Relaxed structures: In3GaTeSe3

In In3GaTeSe3, one Se atom in 12 (site 1 of 3) was replaced by As, Sb or I. All runs used one cell of 32 atoms, in which the atoms and the lattice relaxed.

In3GaTeSe3 (P3m1), relaxed in r2SCAN+D3(BJ) (VASP):
{"group": "P3m1", "cell": {"a": 4.026, "c": 17.092}, "sites": [["Ga", "1b", "1/3", "2/3", 0.6614], ["In", "1a", 0, 0, 0.1739], ["In", "1a", 0, 0, 0.3369], ["In", "1b", "1/3", "2/3", 0.8138], ["Se", "1a", 0, 0, 0.6003], ["Se", "1b", "1/3", "2/3", 0.0998], ["Se", "1b", "1/3", "2/3", 0.4107], ["Te", "1a", 0, 0, 0.9032]]}

In3GaTeSe3 (P3m1), relaxed in PBE+D3(BJ) (VASP):
{"group": "P3m1", "cell": {"a": 4.037, "c": 16.895}, "sites": [["Ga", "1b", "1/3", "2/3", 0.6607], ["In", "1a", 0, 0, 0.1721], ["In", "1a", 0, 0, 0.3374], ["In", "1b", "1/3", "2/3", 0.8157], ["Se", "1a", 0, 0, 0.5976], ["Se", "1b", "1/3", "2/3", 0.0957], ["Se", "1b", "1/3", "2/3", 0.4134], ["Te", "1a", 0, 0, 0.9074]]}

As substituting for Se (site 1 of 3) in In3GaTeSe3 (P3m1), 1 in 12, spin-polarized, relaxed in r2SCAN+D3(BJ) (VASP):
{"group": "P3m1", "cell": {"a": 8.069, "c": 16.851}, "sites": [["As", "1a", 0, 0, 0.5932], ["Ga", "1c", "2/3", "1/3", 0.66], ["Ga", "3d", 0.1597, 0.3193, 0.6564], ["In", "1a", 0, 0, 0.1739], ["In", "1a", 0, 0, 0.3392], ["In", "1c", "2/3", "1/3", 0.8148], ["In", "3d", 0.0001, 0.5001, 0.174], ["In", "3d", 0.0002, 0.5001, 0.3394], ["In", "3d", 0.167, 0.334, 0.812], ["Se", "1c", "2/3", "1/3", 0.0993], ["Se", "1c", "2/3", "1/3", 0.4135], ["Se", "3d", 0.0008, 0.5004, 0.602], ["Se", "3d", 0.1665, 0.3329, 0.4135], ["Se", "3d", 0.1667, 0.3333, 0.0993], ["Te", "1a", 0, 0, 0.9032], ["Te", "3d", 0.0016, 0.5008, 0.9043]]}

As substituting for Se (site 1 of 3) in In3GaTeSe3 (P3m1), 1 in 12, spin-polarized, relaxed in PBE+D3(BJ) (VASP):
{"group": "P3m1", "cell": {"a": 8.082, "c": 16.693}, "sites": [["As", "1a", 0, 0, 0.5886], ["Ga", "1c", "2/3", "1/3", 0.6601], ["Ga", "3d", 0.1589, 0.3178, 0.6558], ["In", "1a", 0, 0, 0.1721], ["In", "1a", 0, 0, 0.3393], ["In", "1c", "2/3", "1/3", 0.817], ["In", "3d", 0.0001, 0.5001, 0.1724], ["In", "3d", 0.0002, 0.5001, 0.3399], ["In", "3d", 0.167, 0.334, 0.8135], ["Se", "1c", "2/3", "1/3", 0.0954], ["Se", "1c", "2/3", "1/3", 0.4161], ["Se", "3d", 0.0007, 0.5003, 0.6], ["Se", "3d", 0.1663, 0.3326, 0.4161], ["Se", "3d", 0.1667, 0.3335, 0.0953], ["Te", "1a", 0, 0, 0.9074], ["Te", "3d", 0.0021, 0.5011, 0.9085]]}

Sb substituting for Se (site 1 of 3) in In3GaTeSe3 (P3m1), 1 in 12, spin-polarized, relaxed in r2SCAN+D3(BJ) (VASP):
{"group": "P3m1", "cell": {"a": 8.13, "c": 16.91}, "sites": [["Ga", "1c", "2/3", "1/3", 0.6621], ["Ga", "3d", 0.1687, 0.3374, 0.6585], ["In", "1a", 0, 0, 0.1727], ["In", "1a", 0, 0, 0.3373], ["In", "1c", "2/3", "1/3", 0.8166], ["In", "3d", 0.0002, 0.5001, 0.1737], ["In", "3d", 0.1692, 0.3383, 0.8135], ["In", "3d", 0.5002, 0.0003, 0.3388], ["Sb", "1a", 0, 0, 0.5913], ["Se", "1c", "2/3", "1/3", 0.1004], ["Se", "1c", "2/3", "1/3", 0.4122], ["Se", "3d", 0.0012, 0.5006, 0.6018], ["Se", "3d", 0.1661, 0.3322, 0.4114], ["Se", "3d", 0.1669, 0.3339, 0.0999], ["Te", "1a", 0, 0, 0.8995], ["Te", "3d", 0.0005, 0.5002, 0.905]]}

Sb substituting for Se (site 1 of 3) in In3GaTeSe3 (P3m1), 1 in 12, spin-polarized, relaxed in PBE+D3(BJ) (VASP):
{"group": "P3m1", "cell": {"a": 8.145, "c": 16.712}, "sites": [["Ga", "1c", "2/3", "1/3", 0.6627], ["Ga", "3d", 0.1655, 0.331, 0.6585], ["In", "1a", 0, 0, 0.1698], ["In", "1a", 0, 0, 0.3368], ["In", "1c", "2/3", "1/3", 0.8198], ["In", "3d", 0.0001, 0.5001, 0.1711], ["In", "3d", 0.1684, 0.3367, 0.816], ["In", "3d", 0.5001, 0.0001, 0.3387], ["Sb", "1a", 0, 0, 0.5839], ["Se", "1c", "2/3", "1/3", 0.0954], ["Se", "1c", "2/3", "1/3", 0.4142], ["Se", "3d", 0.001, 0.5005, 0.6015], ["Se", "3d", 0.1659, 0.3319, 0.4134], ["Se", "3d", 0.167, 0.3341, 0.0949], ["Te", "1a", 0, 0, 0.9056], ["Te", "3d", 0.0015, 0.5007, 0.9098]]}

I substituting for Se (site 1 of 3) in In3GaTeSe3 (P3m1), 1 in 12, spin-polarized, relaxed in r2SCAN+D3(BJ) (VASP):
{"group": "P3m1", "cell": {"a": 8.144, "c": 17.019}, "sites": [["Ga", "1c", "2/3", "1/3", 0.661], ["Ga", "3d", 0.1866, 0.3733, 0.6648], ["I", "1a", 0, 0, 0.5986], ["In", "1a", 0, 0, 0.1715], ["In", "1a", 0, 0, 0.3353], ["In", "1c", "2/3", "1/3", 0.8152], ["In", "3d", 0.17, 0.3399, 0.8179], ["In", "3d", 0.5002, 0.0003, 0.172], ["In", "3d", 0.5004, 0.0007, 0.3362], ["Se", "1c", "2/3", "1/3", 0.0989], ["Se", "1c", "2/3", "1/3", 0.41], ["Se", "3d", 0.1664, 0.3328, 0.4087], ["Se", "3d", 0.1667, 0.3333, 0.0989], ["Se", "3d", 0.5003, 0.0006, 0.5975], ["Te", "1a", 0, 0, 0.9012], ["Te", "3d", 0.5019, 0.0039, 0.9069]]}

I substituting for Se (site 1 of 3) in In3GaTeSe3 (P3m1), 1 in 12, spin-polarized, relaxed in PBE+D3(BJ) (VASP):
{"group": "P3m1", "cell": {"a": 8.162, "c": 16.825}, "sites": [["Ga", "1c", "2/3", "1/3", 0.6594], ["Ga", "3d", 0.1868, 0.3736, 0.6643], ["I", "1a", 0, 0, 0.5973], ["In", "1a", 0, 0, 0.1695], ["In", "1a", 0, 0, 0.3356], ["In", "1c", "2/3", "1/3", 0.8162], ["In", "3d", 0.1703, 0.3406, 0.8202], ["In", "3d", 0.5001, 0.0002, 0.1703], ["In", "3d", 0.5004, 0.0008, 0.3369], ["Se", "1c", "2/3", "1/3", 0.0947], ["Se", "1c", "2/3", "1/3", 0.4131], ["Se", "3d", 0.1663, 0.3325, 0.4116], ["Se", "3d", 0.1667, 0.3334, 0.0947], ["Se", "3d", 0.5002, 0.0005, 0.5938], ["Te", "1a", 0, 0, 0.9053], ["Te", "3d", 0.5025, 0.005, 0.9112]]}
